Relaxed structures: In4GaP3As2

In In4GaP3As2, every In atom was replaced by Al or Sb. Each began in the structure of In4GaP3As2, and the atoms and the lattice relaxed within its symmetry.

Sb4GaP3As2 (Cm), held on the lattice of In4GaP3As2, relaxed in PBEsol:
{"group": "Cm", "cell": {"a": 21.557, "b": 4.154, "c": 5.878, "beta": 105.75}, "sites": [["As", "2a", 0.0935, 0, 0.4542], ["As", "2a", 0.4822, 0, 0.8961], ["Ga", "2a", 0.4954, 0.5, 0.1344], ["P", "2a", 0.2203, 0.5, 0.7807], ["P", "2a", 0.291, 0, 0.4329], ["P", "2a", 0.3887, 0.5, 0.157], ["Sb", "2a", 0.0865, 0.5, 0.7421], ["Sb", "2a", 0.2034, 0, 0.0261], ["Sb", "2a", 0.33, 0.5, 0.7071], ["Sb", "2a", 0.4089, 0, 0.4193]]}
